Relaxed structures: LuSb2O4Cl

In LuSb2O4Cl, every Lu atom was replaced by Sc or La. Each began in the structure of LuSb2O4Cl, and the atoms and the lattice relaxed within its symmetry.

LuSb2O4Cl (P4/mmm), relaxed in LDA (GPAW):
{"group": "P4/mmm", "cell": {"a": 3.693, "c": 8.456}, "sites": [["Cl", "1b", 0, 0, 0.5], ["Lu", "1a", 0, 0, 0], ["O", "4i", 0, 0.5, 0.1593], ["Sb", "2h", 0.5, 0.5, 0.2838]]}

LuSb2O4Cl (P4/mmm), relaxed in SCAN+rVV10 (VASP):
{"group": "P4/mmm", "cell": {"a": 3.729, "c": 8.665}, "sites": [["Cl", "1b", 0, 0, 0.5], ["Lu", "1a", 0, 0, 0], ["O", "4i", 0, 0.5, 0.157], ["Sb", "2h", 0.5, 0.5, 0.2793]]}

ScSb2O4Cl (P4/mmm), relaxed in LDA (GPAW):
{"group": "P4/mmm", "cell": {"a": 3.628, "c": 8.376}, "sites": [["Cl", "1b", 0, 0, 0.5], ["O", "4i", 0, 0.5, 0.1511], ["Sb", "2h", 0.5, 0.5, 0.2794], ["Sc", "1a", 0, 0, 0]]}

ScSb2O4Cl (P4/mmm), relaxed in SCAN+rVV10 (VASP):
{"group": "P4/mmm", "cell": {"a": 3.668, "c": 8.582}, "sites": [["Cl", "1b", 0, 0, 0.5], ["O", "4i", 0, 0.5, 0.1501], ["Sb", "2h", 0.5, 0.5, 0.2759], ["Sc", "1a", 0, 0, 0]]}

LaSb2O4Cl (P4/mmm), relaxed in SCAN+rVV10 (VASP):
{"group": "P4/mmm", "cell": {"a": 3.836, "c": 8.903}, "sites": [["Cl", "1b", 0, 0, 0.5], ["La", "1a", 0, 0, 0], ["O", "4i", 0, 0.5, 0.1739], ["Sb", "2h", 0.5, 0.5, 0.2877]]}

LaSb2O4Cl (P4/mmm), held on the lattice of LuSb2O4Cl, relaxed in r2SCAN (VASP):
{"group": "P4/mmm", "cell": {"a": 3.743, "c": 8.742}, "sites": [["Cl", "1b", 0, 0, 0.5], ["La", "1a", 0, 0, 0], ["O", "4i", 0, 0.5, 0.1786], ["Sb", "2h", 0.5, 0.5, 0.2959]]}

LaSb2O4Cl (P4/mmm), held on the lattice of LuSb2O4Cl, relaxed in PBEsol (VASP):
{"group": "P4/mmm", "cell": {"a": 3.735, "c": 8.57}, "sites": [["Cl", "1b", 0, 0, 0.5], ["La", "1a", 0, 0, 0], ["O", "4i", 0, 0.5, 0.1798], ["Sb", "2h", 0.5, 0.5, 0.3003]]}

LaSb2O4Cl (P4/mmm), held on the lattice of LuSb2O4Cl, relaxed in SCAN+rVV10 (VASP):
{"group": "P4/mmm", "cell": {"a": 3.729, "c": 8.66}, "sites": [["Cl", "1b", 0, 0, 0.5], ["La", "1a", 0, 0, 0], ["O", "4i", 0, 0.5, 0.1795], ["Sb", "2h", 0.5, 0.5, 0.2983]]}
